Relaxed structures: Hg

One point defect at a time was put into pure Hg: C interstitial; He interstitial. The perfect cell has 32 atoms. Its lattice was held, and the atoms relaxed.

A neutral C interstitial in Hg (I4/mmm), 32-atom cell, relaxed in PBEsol:
{"group": "Fmm2", "cell": {"a": 13.705, "b": 14.938, "c": 14.938}, "sites": [["C", "4a", 0, 0, 0.4939], ["Hg", "8c", 0, 0.1133, 0.0648], ["Hg", "8c", 0, 0.1192, 0.579], ["Hg", "8c", 0, 0.127, 0.82], ["Hg", "8c", 0, 0.1488, 0.3069], ["Hg", "8d", 0.1205, 0, 0.2], ["Hg", "8d", 0.1284, 0, 0.9319], ["Hg", "8d", 0.1319, 0, 0.4108], ["Hg", "8d", 0.1356, 0, 0.7045], ["Hg", "16e", 0.1219, 0.2491, 0.4523], ["Hg", "16e", 0.1262, 0.2442, 0.6777], ["Hg", "16e", 0.2473, 0.1141, 0.0641], ["Hg", "16e", 0.2481, 0.1402, 0.3164]]}

A neutral He interstitial in Hg (I4/mmm), 32-atom cell, relaxed in PBEsol:
33
Lattice="-5.2813 -5.2813 -6.8527 -5.2813 -5.2813 6.8527 -5.2813 5.2813 -6.8527" pbc="T T T"
Hg -8.954 -1.53 -10.833
Hg -9.26 1.167 -8.967
Hg -11.908 -2.257 -8.825
Hg -6.42 1.856 -8.127
Hg -9.146 -1.775 -7.722
Hg -6.926 -4.209 -7.538
Hg -12.072 -4.658 -7.223
Hg -6.696 -0.52 -6.64
Hg -14.804 -4.395 -5.921
Hg -9.456 0.889 -5.912
Hg -11.62 -1.644 -5.794
Hg -6.274 3.655 -5.782
Hg -9.456 -4.177 -5.678
Hg -6.721 -2.774 -4.943
Hg -8.989 -7.082 -4.261
Hg -3.876 -1.784 -4.264
Hg -12.194 -4.334 -4.174
Hg -6.934 0.917 -4.051
Hg -9.156 -1.498 -3.849
Hg -6.426 -5.127 -3.423
Hg -9.273 -4.444 -2.621
Hg -11.502 -6.896 -2.53
Hg -4.198 0.873 -2.512
Hg -6.231 -1.667 -2.197
Hg -8.961 -1.746 -0.743
Hg -9.132 -6.768 -0.47
Hg -6.925 -4.226 -0.543
Hg -3.713 -1.488 -0.465
He -6.3 -1.643 1.063
Hg -9.522 -4.151 1.211
Hg -6.779 -3.907 2.506
Hg -6.65 -6.324 4.085
Hg -4.195 -4.154 4.649
